Relaxed structures: PbMnO4

In strained PbMnO4, one Mn atom in 4 was replaced by Cr or Bi. All runs used one cell of 24 atoms, in which the atoms and the lattice normal to the strained plane relaxed.

PbMnO4 (Cmmm), under -1.2% of biaxial strain in the (001) plane ({001} on the underlying tetragonal axes), spin-polarized, relaxed in PBE (Quantum ESPRESSO):
{"group": "Cmmm", "cell": {"a": 6.611, "b": 6.736, "c": 3.19}, "sites": [["Mn", "2c", 0, 0.5, 0.5], ["O", "4h", 0.2159, 0, 0.5], ["O", "4i", 0, 0.3283, 0], ["Pb", "2a", 0, 0, 0]]}

Cr substituting for Mn in PbMnO4 (Cmmm), under -1.2% of biaxial strain in the (001) plane ({001} on the underlying tetragonal axes), 1 in 4, spin-polarized, relaxed in PBE (Quantum ESPRESSO):
{"group": "Immm", "cell": {"a": 6.611, "b": 6.736, "c": 12.795}, "sites": [["Cr", "2d", 0, 0.5, 0], ["Mn", "2b", 0, 0.5, 0.5], ["Mn", "4j", 0, 0.5, 0.2498], ["O", "4e", 0.2157, 0, 0], ["O", "4f", 0.2199, 0, 0.5], ["O", "8l", 0, 0.3276, 0.3756], ["O", "8l", 0, 0.3281, 0.1253], ["O", "8m", 0.2164, 0, 0.25], ["Pb", "4i", 0, 0, 0.1251], ["Pb", "4i", 0, 0, 0.3743]]}

Bi substituting for Mn in PbMnO4 (Cmmm), under -1.2% of biaxial strain in the (001) plane ({001} on the underlying tetragonal axes), 1 in 4, spin-polarized, relaxed in PBE (Quantum ESPRESSO):
{"group": "Immm", "cell": {"a": 6.611, "b": 6.736, "c": 13.229}, "sites": [["Bi", "2d", 0, 0.5, 0], ["Mn", "2b", 0, 0.5, 0.5], ["Mn", "4j", 0, 0.5, 0.2564], ["O", "4e", 0.211, 0, 0], ["O", "4f", 0.1875, 0, 0.5], ["O", "8l", 0, 0.3187, 0.1433], ["O", "8l", 0, 0.3288, 0.3775], ["O", "8m", 0.2163, 0, 0.2471], ["Pb", "4i", 0, 0, 0.126], ["Pb", "4i", 0, 0, 0.3682]]}
